Relaxed structures: CsAgBr2I

In CsAgBr2I, every Ag atom was replaced by Cu or Au. Each began in the structure of CsAgBr2I, and the atoms and the lattice relaxed within its symmetry.

CsAgBr2I (I4/mmm), relaxed in PBEsol (Quantum ESPRESSO):
{"group": "I4/mmm", "cell": {"a": 7.655, "c": 11.187}, "sites": [["Ag", "2a", 0, 0, 0], ["Ag", "2b", 0, 0, 0.5], ["Br", "8h", 0.2479, 0.2479, 0], ["Cs", "4d", 0, 0.5, 0.25], ["I", "4e", 0, 0, 0.2535]]}

CsAgBr2I (I4/mmm), relaxed in GAM (VASP):
{"group": "I4/mmm", "cell": {"a": 8.061, "c": 12.103}, "sites": [["Ag", "2a", 0, 0, 0], ["Ag", "2b", 0, 0, 0.5], ["Br", "8h", 0.2382, 0.2382, 0], ["Cs", "4d", 0, 0.5, 0.25], ["I", "4e", 0, 0, 0.2699]]}

CsCuBr2I (I4/mmm), unstable to distortion according to a learned potential, relaxed in PBEsol (Quantum ESPRESSO):
{"group": "I4/mmm", "cell": {"a": 7.449, "c": 11.311}, "sites": [["Br", "8h", 0.2271, 0.2271, 0], ["Cs", "4d", 0, 0.5, 0.25], ["Cu", "2a", 0, 0, 0], ["Cu", "2b", 0, 0, 0.5], ["I", "4e", 0, 0, 0.2826]]}

CsCuBr2I (I4/mmm), unstable to distortion according to a learned potential, relaxed in GAM (VASP):
{"group": "I4/mmm", "cell": {"a": 7.982, "c": 12.114}, "sites": [["Br", "8h", 0.2162, 0.2162, 0], ["Cs", "4d", 0, 0.5, 0.25], ["Cu", "2a", 0, 0, 0], ["Cu", "2b", 0, 0, 0.5], ["I", "4e", 0, 0, 0.2956]]}

CsCuBr2I (I4/mmm), unstable to distortion according to a learned potential, relaxed in B1WC (VASP):
{"group": "I4/mmm", "cell": {"a": 7.515, "c": 11.46}, "sites": [["Br", "8h", 0.2219, 0.2219, 0], ["Cs", "4d", 0, 0.5, 0.25], ["Cu", "2a", 0, 0, 0], ["Cu", "2b", 0, 0, 0.5], ["I", "4e", 0, 0, 0.2872]]}

CsAuBr2I (I4/mmm), relaxed in PBEsol (Quantum ESPRESSO):
{"group": "I4/mmm", "cell": {"a": 7.749, "c": 11.744}, "sites": [["Au", "2a", 0, 0, 0], ["Au", "2b", 0, 0, 0.5], ["Br", "8h", 0.228, 0.228, 0], ["Cs", "4d", 0, 0.5, 0.25], ["I", "4e", 0, 0, 0.2793]]}

CsAuBr2I (I4/mmm), relaxed in PBEsol+D3(BJ) (GPAW):
{"group": "I4/mmm", "cell": {"a": 7.591, "c": 11.461}, "sites": [["Au", "2a", 0, 0, 0], ["Au", "2b", 0, 0, 0.5], ["Br", "8h", 0.2351, 0.2351, 0], ["Cs", "4d", 0, 0.5, 0.25], ["I", "4e", 0, 0, 0.2708]]}

CsAuBr2I (I4/mmm), relaxed in GAM (VASP):
{"group": "I4/mmm", "cell": {"a": 8.226, "c": 12.474}, "sites": [["Au", "2a", 0, 0, 0], ["Au", "2b", 0, 0, 0.5], ["Br", "8h", 0.2172, 0.2172, 0], ["Cs", "4d", 0, 0.5, 0.25], ["I", "4e", 0, 0, 0.2905]]}

CsAuBr2I (I4/mmm), relaxed in B1WC (VASP):
{"group": "I4/mmm", "cell": {"a": 7.812, "c": 11.854}, "sites": [["Au", "2a", 0, 0, 0], ["Au", "2b", 0, 0, 0.5], ["Br", "8h", 0.223, 0.223, 0], ["Cs", "4d", 0, 0.5, 0.25], ["I", "4e", 0, 0, 0.2832]]}

CsCuBr2I (I4/mmm), held on the lattice of CsAgBr2I, relaxed in r2SCAN (VASP):
{"group": "I4/mmm", "cell": {"a": 7.779, "c": 11.461}, "sites": [["Br", "8h", 0.2182, 0.2182, 0], ["Cs", "4d", 0, 0.5, 0.25], ["Cu", "2a", 0, 0, 0], ["Cu", "2b", 0, 0, 0.5], ["I", "4e", 0, 0, 0.2872]]}

CsCuBr2I (I4/mmm), held on the lattice of CsAgBr2I, relaxed in PBEsol (Quantum ESPRESSO):
{"group": "I4/mmm", "cell": {"a": 7.655, "c": 11.186}, "sites": [["Br", "8h", 0.2212, 0.2212, 0], ["Cs", "4d", 0, 0.5, 0.25], ["Cu", "2a", 0, 0, 0], ["Cu", "2b", 0, 0, 0.5], ["I", "4e", 0, 0, 0.283]]}

CsCuBr2I (I4/mmm), held on the lattice of CsAgBr2I, relaxed in GAM (VASP):
{"group": "I4/mmm", "cell": {"a": 8.059, "c": 12.122}, "sites": [["Br", "8h", 0.2143, 0.2143, 0], ["Cs", "4d", 0, 0.5, 0.25], ["Cu", "2a", 0, 0, 0], ["Cu", "2b", 0, 0, 0.5], ["I", "4e", 0, 0, 0.2963]]}

CsCuBr2I (I4/mmm), held on the lattice of CsAgBr2I, relaxed in B1WC (VASP):
{"group": "I4/mmm", "cell": {"a": 7.62, "c": 11.258}, "sites": [["Br", "8h", 0.2193, 0.2193, 0], ["Cs", "4d", 0, 0.5, 0.25], ["Cu", "2a", 0, 0, 0], ["Cu", "2b", 0, 0, 0.5], ["I", "4e", 0, 0, 0.2852]]}
